Relaxed structures: Ir2Se3

Biaxial strain was applied to Ir2Se3 in the (001) plane. Positive strain is tensile. The atoms and the rest of the lattice relaxed, so that the only stress is the imposed one.

Ir2Se3 (Pbcn), -1.5% biaxial strain in the (001) plane, relaxed in PBEsol (VASP):
{"group": "Pbcn", "cell": {"a": 8.75, "b": 6.224, "c": 6.532}, "sites": [["Ir", "8d", 0.1094, 0.2507, 0.0298], ["Se", "4c", 0, 0.0445, 0.75], ["Se", "8d", 0.1499, 0.3903, 0.388]]}

Ir2Se3 (Pbcn), +1.5% biaxial strain in the (001) plane, relaxed in PBEsol (VASP):
{"group": "Pbcn", "cell": {"a": 9.016, "b": 6.414, "c": 6.36}, "sites": [["Ir", "8d", 0.1087, 0.2512, 0.0305], ["Se", "4c", 0, 0.0409, 0.75], ["Se", "8d", 0.1497, 0.39, 0.396]]}

Ir2Se3 (Pbcn), +3% biaxial strain in the (001) plane, relaxed in PBEsol (VASP):
{"group": "Pbcn", "cell": {"a": 9.149, "b": 6.509, "c": 6.284}, "sites": [["Ir", "8d", 0.1081, 0.2512, 0.0312], ["Se", "4c", 0, 0.0395, 0.75], ["Se", "8d", 0.1496, 0.3901, 0.3993]]}

Ir2Se3 (Pbcn), +3% biaxial strain in the (001) plane, other dimensions held, relaxed in PBEsol (VASP):
{"group": "Pbcn", "cell": {"a": 9.149, "b": 6.509, "c": 6.446}, "sites": [["Ir", "8d", 0.1074, 0.2512, 0.0304], ["Se", "4c", 0, 0.0404, 0.75], ["Se", "8d", 0.1489, 0.3899, 0.3957]]}
